Trigonal CoAu2InSb from first principles

The starting structure is that of Au3In2 (P-3m1), with 1/2 of the In replaced by Sb and 1/3 of the Au replaced by Co in one ordered arrangement.

We optimised the atoms and lattice with plane-wave PBE in VASP, keeping the symmetry. We then ran r2SCAN (VASP) and all-electron WC (FLEUR) on the result. For comparison we relaxed it with the machine-learned potential SevenNet-l3i5.

Computing times, on virtual CPUs of a shared server
Method | k-points | One run
PBE (VASP) | 9×9×6 | not given
WC (FLEUR) | 9×9×6 | 16 min on 2 CPUs
r2SCAN (VASP) | 9×9×6 | not given
SevenNet-l3i5 | n/a | under 1 s on 1 CPU
One run is the wall time to compute the 5-atom cell from scratch, at fixed geometry with those k-points, plus any analysis of its bands, orbitals and charges, which differs between methods.

A machine-learned potential finds that this structure, once disturbed, distorts and gains at least 159 meV per atom. The density of states is a broadened average over interpolated bands, and can be 20% or more from the value at the Fermi level itself. The spins were started parallel, and another order may lie lower.

data_CoAu2InSb
_symmetry_space_group_name_H-M 'P3m1'
_symmetry_Int_Tables_number 156
_cell_length_a 4.473
_cell_length_b 4.473
_cell_length_c 6.203
_cell_angle_alpha 90
_cell_angle_beta 90
_cell_angle_gamma 120
loop_
_atom_site_label
_atom_site_fract_x
_atom_site_fract_y
_atom_site_fract_z
Co1 0.6667 0.3333 0.9976
In1 0 0 0.6851
Sb1 0.3333 0.6667 0.3118
Au1 0.3333 0.6667 0.8365
Au2 0 0 0.169

Formation energy (eV/atom): PBE gives 0.161, SevenNet-l3i5 gives 0.176
Spin moment per atom (μB): PBE gives 0.32, r2SCAN gives 0.41, WC gives 0.31
Volume per atom (Å³): PBE gives 21.50, SevenNet-l3i5 gives 21.15
Density of states at E_F (states/eV per atom): PBE gives 0.95, r2SCAN gives 0.63, WC gives 1.07

It has no band gap in PBE, and the states at the Fermi level are mainly Co d.

At 0 K, SevenNet-l3i5 finds it unstable against strain. In PBE it is unstable against its elements.